Relaxed structures: W2MoN3

The amount of O in W2MoN3 was varied, by putting it in place of one N atom (next to 3 Mo and 3 W) in cells of 24 and 12 atoms. In each cell the atoms and the lattice relaxed.

O substituting for N (next to 3 Mo and 3 W) in W2MoN3 (Pmn21), 8.33% O, relaxed in PBE (GPAW):
24
Lattice="-5.7429 0 0 2.8714 -0.0053 4.9946 0 8.7256 -0.0092" pbc="T T T"
W -2.87 4.354 0.013
W -0.001 4.354 0.013
N -4.307 5.805 0.839
N -1.436 5.78 0.832
N -1.436 8.579 0.844
N -4.307 2.996 0.859
N -1.436 3.073 0.914
O -4.307 8.582 0.859
W -1.436 1.472 2.354
W -4.307 1.457 2.475
W -1.436 4.397 2.529
W 1.436 4.355 2.522
Mo -1.436 7.283 2.566
Mo 1.436 7.261 2.648
N -2.854 0.055 3.287
N -0.017 0.055 3.287
N -2.858 2.955 3.294
N -0.014 2.955 3.294
N -2.888 5.726 3.371
N 0.016 5.726 3.371
Mo 0.216 1.47 4.876
Mo 2.655 1.47 4.876
W 0.045 7.241 4.951
W 2.826 7.241 4.951

O substituting for N (next to 3 Mo and 3 W) in W2MoN3 (Pmn21), 16.7% O, relaxed in PBE (GPAW):
12
Lattice="-2.8582 0 0 0 0.2644 -5.1945 0 -8.7334 0.4878" pbc="T T T"
W 0 -1.359 -4.814
N -1.429 -5.578 -4.186
N -1.429 -2.903 -4.182
O -1.429 -0.345 -3.799
W -1.429 -7.069 -2.588
W -1.429 -4.151 -2.464
N 0 -5.574 -1.721
Mo -1.429 -1.018 -1.746
N 0 -8.243 -1.525
N 0 -2.904 -1.468
Mo 0 -7.228 0.148
W 0 -4.443 0.105
